Monoclinic BaSrC2O6 from first principles

BaSrC2O6 was modelled from BaCO3 (P21/m) by replacing 50% of the Ba by Sr in an ordered pattern.

How was it computed?
r2SCAN: meta-GGA DFT (our DFT code), gave the structure
HSE06: hybrid DFT (our DFT code), at the r2SCAN geometry
PBEsol: plane-wave DFT (our DFT code), relaxed for itself

Computing times, on virtual CPUs of a shared AMD EPYC server
Method | k-points | One run
r2SCAN (our DFT code) | 6×5×4 | 56 s on 1 CPU
PBEsol (our DFT code) | 6×5×4 | 31 s on 1 CPU
r2SCAN (our DFT code, second run) | 6×5×4 | 31 s on 1 CPU
B3PW91 (VASP) | 4×3×3 | not given
HSE06 (our DFT code) | 4×3×3 | 41 s on 1 CPU
HSE06+BSE (VASP) | 6×5×4 | not given
One run is the wall time to compute the 10-atom cell from scratch, at fixed geometry with those k-points, plus any analysis of its bands, orbitals and charges, which differs between methods. The time of a method with +BSE in its name includes its semilocal bands and screening, but not the run whose gap it borrows.

The formation energy's elemental references include diamond-cubic C.

Where are the atoms?
{"space_group": "Pm (No. 6)", "abc_angstrom": [4.45, 5.18, 6.676], "angles": [90, 109.18, 90], "sites": [["C", "1a", 0.2368, 0, 0.7414], ["C", "1b", 0.7615, 0.5, 0.2571], ["O", "1a", 0.0882, 0, 0.8777], ["O", "1b", 0.9613, 0.5, 0.1537], ["O", "2c", 0.3032, 0.2136, 0.6673], ["O", "2c", 0.6725, 0.2831, 0.3134], ["Sr", "1a", 0.1729, 0, 0.2753], ["Ba", "1b", 0.8278, 0.5, 0.7334]]}

What is known of its stability?
At 0 K, r2SCAN finds no imaginary vibration at the zone centre. Its r2SCAN energy of mixing from BaCO3 and SrCO3 in the P21/m structure is +11 meV/atom.

What does the calculation predict?
Property | r2SCAN | HSE06 | PBEsol
Band gap (eV) | 5.11 | 6.38 | 4.47
Formation energy (eV/atom) | −2.454 | n/a | −2.347
Volume per atom (Å³) | 14.53 | n/a | 14.28
Mean static permittivity | 7.7 | n/a | 8.4
Bulk modulus (GPa) | n/a | n/a | 57
Harmonic-mean hole mass (m_e) | n/a | n/a | 2.25

In r2SCAN the gap is indirect; the valence edge is mainly O p. Excitons were added by the Bethe-Salpeter equation (HSE06+BSE, in VASP), on PBEsol bands moved rigidly to the gap of HSE06. In tests, such excitons' binding energies lay up to 35% above those of published calculations. The ions are held still. In a polar crystal their screening weakens the real binding, at times severalfold if it is well under 1 eV. The equation's k-mesh and limited bands can put its refractive index 5% off, or 10% near the absorption edge. HSE06's gap is often 1 to 3 eV too narrow in a wide-gap crystal, and about 1 eV in a thin film, which puts the excitons too low by as much, and an index up to 15% too high. In HSE06+BSE, the lowest direct exciton's binding energy is 2.49 eV and the mean refractive index at 589 nm is 1.74. The binding energy counts from the smallest direct gap, and that exciton is dark or weak.